Relaxed structures: IrMn

Biaxial strain was applied to IrMn in the (110) plane. Positive strain is tensile. The atoms and the rest of the lattice relaxed, so that the only stress is the imposed one.

IrMn (P4/mmm), -2.4% biaxial strain in the (110) plane, spin-polarized, relaxed in PBE (VASP):
{"group": "Cmmm", "cell": {"a": 3.74, "b": 3.9, "c": 3.524}, "sites": [["Ir", "2a", 0, 0, 0], ["Mn", "2c", 0, 0.5, 0.5]]}

IrMn (P4/mmm), -1.2% biaxial strain in the (110) plane, spin-polarized, relaxed in PBE (VASP):
{"group": "Cmmm", "cell": {"a": 3.786, "b": 3.866, "c": 3.567}, "sites": [["Ir", "2a", 0, 0, 0], ["Mn", "2c", 0, 0.5, 0.5]]}

IrMn (P4/mmm), +1.2% biaxial strain in the (110) plane, spin-polarized, relaxed in PBE (VASP):
{"group": "Cmmm", "cell": {"a": 3.799, "b": 3.878, "c": 3.654}, "sites": [["Ir", "2a", 0, 0, 0], ["Mn", "2c", 0, 0.5, 0.5]]}

IrMn (P4/mmm), +2.4% biaxial strain in the (110) plane, spin-polarized, relaxed in PBE (VASP):
{"group": "Cmmm", "cell": {"a": 3.767, "b": 3.924, "c": 3.697}, "sites": [["Ir", "2a", 0, 0, 0], ["Mn", "2c", 0, 0.5, 0.5]]}

IrMn (P4/mmm), +2.4% biaxial strain in the (110) plane, other dimensions held, spin-polarized, relaxed in PBE (VASP):
{"group": "Cmmm", "cell": {"a": 3.832, "b": 3.924, "c": 3.697}, "sites": [["Ir", "2a", 0, 0, 0], ["Mn", "2c", 0, 0.5, 0.5]]}
